Crystal record: NbTi3C2 (Pm)

This crystal was built from HfTi3C2 (Pm; itself made from Ti2C by substitution) by replacing Hf by Nb.

r2SCAN: meta-GGA DFT, gave the structure
PBEsol: plane-wave DFT, relaxed for itself

Computing times, on virtual CPUs of a shared AMD EPYC server
Method | k-points | One run
r2SCAN | 8×12×8 | 1.7 min on 1 CPU
PBEsol | 8×12×8 | 65 s on 1 CPU
r2SCAN+SOC | 8×12×8 | 3.1 min on 2 CPUs
HSEsol | 7×10×7 | 68 s on 4 CPUs
HSE06 | 7×10×7 | 78 s on 4 CPUs
One run is the wall time to compute the 6-atom cell from scratch, at fixed geometry with those k-points, plus any analysis of its bands, orbitals and charges, which differs between methods.

The formation energy's elemental references include diamond-cubic C. The plasma energy is the unscreened one, from the bands' slopes on the Fermi surface, which was sampled on a fine grid of its own, and not on the k-mesh. It is not the plasmon's energy, which is shifted by transitions between bands. Among metals that have been measured, Drude fits to optical data mostly come within 10% of such values for simple and noble metals. They are up to about 40% lower for transition metals and their compounds, and lower still for strongly correlated ones. The mean over directions is a root mean square. The resistivity is only the part that phonons cause in a perfect, ordered crystal, by the Boltzmann equation with harmonic phonons and no thermal expansion. In tests, half of 74 compounds measured 1.1 to 2 times r2SCAN's value, or 1.2 to 2.1 times PBEsol's, in part from their defects. A quarter measured more, carbides often several times as much, and a few about a third less than was computed. The mean over directions is the inverse of the mean conductivity, and is near a polycrystal's value.

data_NbTi3C2
_symmetry_space_group_name_H-M 'Pm'
_symmetry_Int_Tables_number 6
_cell_length_a 5.161
_cell_length_b 3.099
_cell_length_c 5.356
_cell_angle_alpha 90
_cell_angle_beta 109.95
_cell_angle_gamma 90
loop_
_atom_site_label
_atom_site_fract_x
_atom_site_fract_y
_atom_site_fract_z
C1 0.4908 0 0.4942
C2 0.4988 0.5 0.0023
Ti1 0.2643 0 0.7577
Ti2 0.7359 0 0.2444
Ti3 0.2655 0.5 0.2541
Nb1 0.7446 0.5 0.7473

At 0 K, r2SCAN finds an imaginary vibration in a supercell of 96 atoms, which may only come from too few k-points, though PBEsol finds no imaginary vibration in a supercell of 96 atoms.

Formation energy (eV/atom): r2SCAN gives −0.723, PBEsol gives −0.663
Volume per atom (Å³): r2SCAN gives 13.42, PBEsol gives 13.08
Resistivity from phonons at 300 K (mean over directions), in μΩ cm: PBEsol gives 29.2
Drude plasma energy (mean over directions), in eV: r2SCAN gives 3.93, PBEsol gives 3.94

It has no band gap in r2SCAN, and the states at the Fermi level are mainly Ti d. It has none in HSEsol or HSE06 either.